Relaxed structures: In3GaAl4O12

Hydrostatic pressure was applied to In3GaAl4O12. The atoms and the lattice relaxed at each pressure.

In3GaAl4O12 (R3), at 5 GPa, relaxed in PBEsol (Quantum ESPRESSO):
{"group": "R3", "cell": {"a": 5.049, "c": 26.374}, "sites": [["Al", "3a", 0, 0, 0.175], ["Al", "3a", 0, 0, 0.4239], ["Al", "3a", 0, 0, 0.6763], ["Al", "3a", 0, 0, 0.9258], ["Ga", "3a", 0, 0, 0.0699], ["In", "3a", 0, 0, 0.3151], ["In", "3a", 0, 0, 0.5651], ["In", "3a", 0, 0, 0.8139], ["O", "9b", 0.0101, 0.6405, 0.0456], ["O", "9b", 0.0112, 0.6097, 0.5445], ["O", "9b", 0.0135, 0.4004, 0.295], ["O", "9b", 0.0159, 0.4038, 0.7932]]}

In3GaAl4O12 (R3), at 10 GPa, relaxed in PBEsol (Quantum ESPRESSO):
{"group": "R3", "cell": {"a": 5.02, "c": 26.072}, "sites": [["Al", "3a", 0, 0, 0.1751], ["Al", "3a", 0, 0, 0.4238], ["Al", "3a", 0, 0, 0.6763], ["Al", "3a", 0, 0, 0.9258], ["Ga", "3a", 0, 0, 0.0695], ["In", "3a", 0, 0, 0.3142], ["In", "3a", 0, 0, 0.5643], ["In", "3a", 0, 0, 0.8132], ["O", "9b", 0.0097, 0.6396, 0.0458], ["O", "9b", 0.0109, 0.6081, 0.5448], ["O", "9b", 0.0134, 0.4017, 0.2952], ["O", "9b", 0.0151, 0.4047, 0.7935]]}

In3GaAl4O12 (R3), at 20 GPa, relaxed in PBEsol (Quantum ESPRESSO):
{"group": "R3", "cell": {"a": 4.971, "c": 25.519}, "sites": [["Al", "3a", 0, 0, 0.1752], ["Al", "3a", 0, 0, 0.4236], ["Al", "3a", 0, 0, 0.6762], ["Al", "3a", 0, 0, 0.926], ["Ga", "3a", 0, 0, 0.0686], ["In", "3a", 0, 0, 0.3123], ["In", "3a", 0, 0, 0.5627], ["In", "3a", 0, 0, 0.8118], ["O", "9b", 0.0089, 0.6379, 0.0461], ["O", "9b", 0.0103, 0.6051, 0.5453], ["O", "9b", 0.0132, 0.4039, 0.2956], ["O", "9b", 0.0134, 0.4061, 0.7942]]}
